Magnetic moments of Tb3FeB7 (Cmcm)

The starting structure is Materials Project mp-972235.

Method
VASP relaxed the atoms and the lattice in PBE, with PBE PAW potentials (B, Fe_pv, Tb_3), a 520 eV cutoff, Gaussian smearing of 0.1 eV and 8×8×3 k-points along the computed cell's own vectors. The spins are collinear and spin–orbit coupling is left out, so no moment has an orbital part. An atom's moment is the part within a sphere round it, so the atoms' moments needn't add up to the cell's.

Computing times, on virtual CPUs of a shared Intel Xeon server
Method | k-points | Work | Runs | Total CPU time
PBE (VASP) | 8×8×3 | 1 cell of 22 atoms, relaxed | 3 | 2.6 h
A total includes any relaxation, mostly from another method's geometry, and further runs for band edges, spin states, other properties or references, whose cells and meshes can differ.

The 4f electrons of Tb are frozen in the core, as in Tb³⁺, so no computed moment includes theirs. By Hund's rules the free ion has 9 μB, from spin and orbit together, and a crystal's field can lower that. The PBE formation energy is against the pure elements, each relaxed by the same method, and has no fitted corrections. In a test on known compounds, such values lay typically 0.05 eV per atom from measured enthalpies, and over 0.18 in one case of ten. It doesn't show whether the crystal is stable against other compounds.

Structure
The crystal is orthorhombic (Cmcm). Its 22-atom cell in POSCAR format:
Tb3FeB7
1.0
-3.4264 0 0
-1.7132 7.8859 0
0 0 -9.3299
B Fe Tb
14 2 6
Direct
0.4615 0.077 0.75
0.5385 0.923 0.25
0.7275 0.545 0.9673
0.2725 0.455 0.4673
0.2725 0.455 0.0327
0.7275 0.545 0.5327
0.6299 0.7401 0.6534
0.3701 0.2599 0.1534
0.3701 0.2599 0.3466
0.6299 0.7401 0.8466
0.5224 0.9552 0.5991
0.4776 0.0448 0.0991
0.4776 0.0448 0.4009
0.5224 0.9552 0.9009
0.0548 0.8904 0.75
0.9452 0.1096 0.25
0.8954 0.2092 0.9392
0.1046 0.7908 0.4392
0.1046 0.7908 0.0608
0.8954 0.2092 0.5608
0.2427 0.5145 0.75
0.7573 0.4855 0.25

Spin moments in μB, without the 4f electrons of Tb, in the same order of atoms:
PBE: 0.00 0.00 0.00 0.00 0.00 0.00 0.00 0.00 0.00 0.00 0.00 0.00 0.00 0.00 0.00 0.00 0.00 0.00 0.00 0.00 0.00 0.00

Results
Property | Method and value
Net spin moment of the 22-atom cell, without the 4f electrons of Tb | PBE gives 0.02 μB
Formation energy | PBE gives −0.572 eV/atom
Volume | PBE gives 11.46 Å³ per atom

In PBE the state given has no atom with a moment of 0.1 μB or more, and no gap or one of under 0.1 eV. Its spins started with sizes of 3 μB on Fe. The crystal was first relaxed from a start with parallel spins, and one other pattern of signs was then tried at that geometry. That ended with much the same moments as the first. An order that wasn't tried may lie lower. The relaxation kept the symmetry of the atoms and their starting spins. Any distortions of under 0.02 Å were then averaged out.